Relaxed structures: MnIn2GeO6

One point defect at a time was put into MnIn2GeO6: In-on-Mn antisite; In vacancy (site 2 of 2). The perfect cell has 40 atoms. Its lattice was held, and the atoms relaxed.

A neutral In-on-Mn antisite in MnIn2GeO6 (R3), 40-atom cell, spin-polarized, relaxed in r2SCAN:
{"group": "R3", "cell": {"a": 10.619, "c": 14.079}, "sites": [["Ge", "3a", 0, 0, 0.5141], ["Ge", "9b", 0.1666, 0.8326, 0.8466], ["In", "3a", 0, 0, 0.0045], ["In", "3a", 0, 0, 0.2249], ["In", "3a", 0, 0, 0.7251], ["In", "9b", 0.0016, 0.5014, 0.2163], ["In", "9b", 0.1682, 0.3388, 0.06], ["Mn", "9b", 0.1668, 0.8314, 0.3316], ["O", "9b", 0.0048, 0.8143, 0.7801], ["O", "9b", 0.0049, 0.3135, 0.7803], ["O", "9b", 0.0217, 0.8594, 0.4455], ["O", "9b", 0.0272, 0.19, 0.939], ["O", "9b", 0.0307, 0.6913, 0.9371], ["O", "9b", 0.1436, 0.0069, 0.6034], ["O", "9b", 0.1585, 0.4691, 0.9375], ["O", "9b", 0.1671, 0.1479, 0.1138]]}

A neutral In-on-Mn antisite in MnIn2GeO6 (R3), 40-atom cell, spin-polarized, relaxed in PBEsol:
{"group": "R3", "cell": {"a": 10.624, "c": 14.048}, "sites": [["Ge", "3a", 0, 0, 0.5138], ["Ge", "9b", 0.1668, 0.8327, 0.8463], ["In", "3a", 0, 0, 0.0043], ["In", "3a", 0, 0, 0.2257], ["In", "3a", 0, 0, 0.7258], ["In", "9b", 0.0018, 0.5017, 0.2167], ["In", "9b", 0.1682, 0.3392, 0.0607], ["Mn", "9b", 0.1667, 0.8312, 0.331], ["O", "9b", 0.0036, 0.8132, 0.7794], ["O", "9b", 0.0036, 0.3122, 0.7794], ["O", "9b", 0.0231, 0.8596, 0.4446], ["O", "9b", 0.0273, 0.1904, 0.9394], ["O", "9b", 0.0306, 0.6901, 0.9378], ["O", "9b", 0.1449, 0.0082, 0.6039], ["O", "9b", 0.1572, 0.4694, 0.938], ["O", "9b", 0.166, 0.1476, 0.1137]]}

A neutral In vacancy (site 2 of 2) in MnIn2GeO6 (R3), 40-atom cell, spin-polarized, relaxed in r2SCAN:
{"group": "R3", "cell": {"a": 10.619, "c": 14.079}, "sites": [["Ge", "3a", 0, 0, 0.523], ["Ge", "9b", 0.0124, 0.5166, 0.5037], ["In", "3a", 0, 0, 0.2274], ["In", "9b", 0.0018, 0.496, 0.2198], ["In", "9b", 0.1662, 0.3368, 0.0587], ["Mn", "3a", 0, 0, 0.9994], ["Mn", "9b", 0.1667, 0.8242, 0.3424], ["O", "9b", 0.0065, 0.1921, 0.2838], ["O", "9b", 0.0132, 0.3153, 0.7763], ["O", "9b", 0.0239, 0.8577, 0.446], ["O", "9b", 0.0326, 0.6915, 0.939], ["O", "9b", 0.0357, 0.191, 0.9325], ["O", "9b", 0.1369, 0.6796, 0.4393], ["O", "9b", 0.1617, 0.0224, 0.5956], ["O", "9b", 0.1678, 0.1462, 0.1185]]}

A neutral In vacancy (site 2 of 2) in MnIn2GeO6 (R3), 40-atom cell, spin-polarized, relaxed in PBEsol:
{"group": "R3", "cell": {"a": 10.624, "c": 14.048}, "sites": [["Ge", "3a", 0, 0, 0.5226], ["Ge", "9b", 0.0108, 0.5156, 0.5042], ["In", "3a", 0, 0, 0.2281], ["In", "9b", 0.0014, 0.4957, 0.2203], ["In", "9b", 0.1665, 0.3368, 0.0594], ["Mn", "3a", 0, 0, 0.9999], ["Mn", "9b", 0.1668, 0.8245, 0.3425], ["O", "9b", 0.0051, 0.1926, 0.2829], ["O", "9b", 0.0115, 0.3139, 0.7757], ["O", "9b", 0.0254, 0.8583, 0.4452], ["O", "9b", 0.0321, 0.6895, 0.9394], ["O", "9b", 0.0354, 0.1885, 0.9336], ["O", "9b", 0.1365, 0.6801, 0.4388], ["O", "9b", 0.1635, 0.0241, 0.5961], ["O", "9b", 0.1657, 0.1446, 0.1173]]}
